Relaxed structures: TmPtSb

Films of TmPtSb with (110) faces were cut to different thicknesses. Each has the bulk's composition, and bare surfaces. The in-plane lattice was held at the bulk's, and all atoms relaxed.

TmPtSb (F-43m), spin-polarized, relaxed in LDA+U (VASP):
{"group": "F-43m", "cell": {"a": 6.469}, "sites": [["Pt", "4c", 0.25, 0.25, 0.25], ["Sb", "4b", 0, 0, 0.5], ["Tm", "4a", 0, 0, 0]]}

The (110) surface of TmPtSb (F-43m), 4.6 Å film, spin-polarized, relaxed in PBEsol (our DFT code):
6
Lattice="6.5222 0 0 0 4.6119 0 0 0 15.3059" pbc="T T F"
Tm 3.259 2.306 6.354
Sb 6.445 2.306 6.556
Pt 4.971 0 6.766
Pt 1.71 2.306 8.54
Sb 3.184 0 8.75
Tm 6.52 0 8.952

The (110) surface of TmPtSb (F-43m), 4.6 Å film, spin-polarized, relaxed in r2SCAN (our DFT code):
6
Lattice="6.5589 0 0 0 4.6379 0 0 0 15.3059" pbc="T T F"
Tm 3.273 2.319 6.449
Sb 6.514 2.319 6.478
Pt 4.971 0 6.729
Pt 1.692 2.319 8.577
Sb 3.234 0 8.828
Tm 6.552 0 8.857
